Relaxed structures: Cu2CdSnSe4

A uniaxial stress strained Cu2CdSnSe4 along [100]. Positive strain is tensile. The atoms and the rest of the lattice relaxed, so that the only stress is the imposed one.

Cu2CdSnSe4 (I-42m), relaxed in BEEF-vdW (VASP):
{"group": "I-42m", "cell": {"a": 5.976, "c": 11.706}, "sites": [["Cd", "2a", 0, 0, 0], ["Cu", "4d", 0, 0.5, 0.25], ["Se", "8i", 0.2438, 0.2438, 0.6401], ["Sn", "2b", 0, 0, 0.5]]}

Cu2CdSnSe4 (I-42m), relaxed in LDA (VASP):
{"group": "I-42m", "cell": {"a": 5.752, "c": 11.318}, "sites": [["Cd", "2a", 0, 0, 0], ["Cu", "4d", 0, 0.5, 0.25], ["Se", "8i", 0.2468, 0.2468, 0.6427], ["Sn", "2b", 0, 0, 0.5]]}

Cu2CdSnSe4 (I-42m), relaxed in vdW-DF (SIESTA):
{"group": "I-42m", "cell": {"a": 6.104, "c": 11.924}, "sites": [["Cd", "2a", 0, 0, 0], ["Cu", "4d", 0, 0.5, 0.25], ["Se", "8i", 0.2459, 0.2459, 0.6395], ["Sn", "2b", 0, 0, 0.5]]}

Cu2CdSnSe4 (I-42m), -1% uniaxial strain along [100], relaxed in r2SCAN (VASP):
{"group": "I222", "cell": {"a": 5.798, "b": 5.882, "c": 11.515}, "sites": [["Cd", "2a", 0, 0, 0], ["Cu", "4j", 0, 0.5, 0.2506], ["Se", "8k", 0.2443, 0.2436, 0.6404], ["Sn", "2c", 0, 0, 0.5]]}

Cu2CdSnSe4 (I-42m), -1% uniaxial strain along [100], relaxed in PBEsol (GPAW):
{"group": "I222", "cell": {"a": 5.751, "b": 5.834, "c": 11.451}, "sites": [["Cd", "2a", 0, 0, 0], ["Cu", "4j", 0, 0.5, 0.2505], ["Se", "8k", 0.2465, 0.2458, 0.6414], ["Sn", "2c", 0, 0, 0.5]]}

Cu2CdSnSe4 (I-42m), -1% uniaxial strain along [100], relaxed in BEEF-vdW (VASP):
{"group": "I222", "cell": {"a": 5.916, "b": 6.002, "c": 11.75}, "sites": [["Cd", "2a", 0, 0, 0], ["Cu", "4j", 0, 0.5, 0.2511], ["Se", "8k", 0.2445, 0.2433, 0.6399], ["Sn", "2c", 0, 0, 0.5]]}

Cu2CdSnSe4 (I-42m), -1% uniaxial strain along [100], relaxed in vdW-DF (SIESTA):
{"group": "I222", "cell": {"a": 6.043, "b": 6.13, "c": 11.973}, "sites": [["Cd", "2a", 0, 0, 0], ["Cu", "4j", 0, 0.5, 0.2506], ["Se", "8k", 0.2464, 0.2455, 0.6393], ["Sn", "2c", 0, 0, 0.5]]}

Cu2CdSnSe4 (I-42m), -2% uniaxial strain along [100], relaxed in r2SCAN (VASP):
{"group": "I222", "cell": {"a": 5.739, "b": 5.906, "c": 11.561}, "sites": [["Cd", "2a", 0, 0, 0], ["Cu", "4j", 0, 0.5, 0.2512], ["Se", "8k", 0.2448, 0.2432, 0.6403], ["Sn", "2c", 0, 0, 0.5]]}

Cu2CdSnSe4 (I-42m), -2% uniaxial strain along [100], relaxed in PBEsol (GPAW):
{"group": "I222", "cell": {"a": 5.693, "b": 5.859, "c": 11.496}, "sites": [["Cd", "2a", 0, 0, 0], ["Cu", "4j", 0, 0.5, 0.2513], ["Se", "8k", 0.2472, 0.2454, 0.6413], ["Sn", "2c", 0, 0, 0.5]]}

Cu2CdSnSe4 (I-42m), -2% uniaxial strain along [100], relaxed in BEEF-vdW (VASP):
{"group": "I222", "cell": {"a": 5.857, "b": 6.026, "c": 11.796}, "sites": [["Cd", "2a", 0, 0, 0], ["Cu", "4j", 0, 0.5, 0.2518], ["Se", "8k", 0.2451, 0.243, 0.6398], ["Sn", "2c", 0, 0, 0.5]]}

Cu2CdSnSe4 (I-42m), -2% uniaxial strain along [100], relaxed in vdW-DF (SIESTA):
{"group": "I222", "cell": {"a": 5.982, "b": 6.153, "c": 12.026}, "sites": [["Cd", "2a", 0, 0, 0], ["Cu", "4j", 0, 0.5, 0.2509], ["Se", "8k", 0.2468, 0.2454, 0.6392], ["Sn", "2c", 0, 0, 0.5]]}

Cu2CdSnSe4 (I-42m), -3% uniaxial strain along [100], relaxed in r2SCAN (VASP):
{"group": "I222", "cell": {"a": 5.68, "b": 5.931, "c": 11.609}, "sites": [["Cd", "2a", 0, 0, 0], ["Cu", "4j", 0, 0.5, 0.2519], ["Se", "8k", 0.2453, 0.2429, 0.6401], ["Sn", "2c", 0, 0, 0.5]]}

Cu2CdSnSe4 (I-42m), -3% uniaxial strain along [100], relaxed in PBEsol (GPAW):
{"group": "I222", "cell": {"a": 5.634, "b": 5.885, "c": 11.541}, "sites": [["Cd", "2a", 0, 0, 0], ["Cu", "4j", 0, 0.5, 0.252], ["Se", "8k", 0.2477, 0.245, 0.6412], ["Sn", "2c", 0, 0, 0.5]]}

Cu2CdSnSe4 (I-42m), -3% uniaxial strain along [100], relaxed in BEEF-vdW (VASP):
{"group": "I222", "cell": {"a": 5.797, "b": 6.051, "c": 11.842}, "sites": [["Cd", "2a", 0, 0, 0], ["Cu", "4j", 0, 0.5, 0.2524], ["Se", "8k", 0.2455, 0.2427, 0.6397], ["Sn", "2c", 0, 0, 0.5]]}

Cu2CdSnSe4 (I-42m), -3% uniaxial strain along [100], relaxed in LDA (VASP):
{"group": "I222", "cell": {"a": 5.579, "b": 5.828, "c": 11.452}, "sites": [["Cd", "2a", 0, 0, 0], ["Cu", "4j", 0, 0.5, 0.2518], ["Se", "8k", 0.2484, 0.2458, 0.6423], ["Sn", "2c", 0, 0, 0.5]]}

Cu2CdSnSe4 (I-42m), -3% uniaxial strain along [100], relaxed in vdW-DF (SIESTA):
{"group": "I222", "cell": {"a": 5.921, "b": 6.177, "c": 12.077}, "sites": [["Cd", "2a", 0, 0, 0], ["Cu", "4j", 0, 0.5, 0.2518], ["Se", "8k", 0.2475, 0.2449, 0.639], ["Sn", "2c", 0, 0, 0.5]]}

Cu2CdSnSe4 (I-42m), -3% uniaxial strain along [100], other dimensions held, relaxed in r2SCAN (VASP):
{"group": "I222", "cell": {"a": 5.68, "b": 5.856, "c": 11.471}, "sites": [["Cd", "2a", 0, 0, 0], ["Cu", "4j", 0, 0.5, 0.2514], ["Se", "8k", 0.2454, 0.2435, 0.6406], ["Sn", "2c", 0, 0, 0.5]]}

Cu2CdSnSe4 (I-42m), -3% uniaxial strain along [100], other dimensions held, relaxed in PBEsol (GPAW):
{"group": "I222", "cell": {"a": 5.634, "b": 5.809, "c": 11.406}, "sites": [["Cd", "2a", 0, 0, 0], ["Cu", "4j", 0, 0.5, 0.2517], ["Se", "8k", 0.2478, 0.2455, 0.6415], ["Sn", "2c", 0, 0, 0.5]]}

Cu2CdSnSe4 (I-42m), -3% uniaxial strain along [100], other dimensions held, relaxed in BEEF-vdW (VASP):
{"group": "I222", "cell": {"a": 5.797, "b": 5.976, "c": 11.706}, "sites": [["Cd", "2a", 0, 0, 0], ["Cu", "4j", 0, 0.5, 0.2521], ["Se", "8k", 0.2456, 0.2432, 0.6402], ["Sn", "2c", 0, 0, 0.5]]}

Cu2CdSnSe4 (I-42m), -3% uniaxial strain along [100], other dimensions held, relaxed in vdW-DF (SIESTA):
{"group": "I222", "cell": {"a": 5.921, "b": 6.104, "c": 11.925}, "sites": [["Cd", "2a", 0, 0, 0], ["Cu", "4j", 0, 0.5, 0.2519], ["Se", "8k", 0.2476, 0.2451, 0.6395], ["Sn", "2c", 0, 0, 0.5]]}
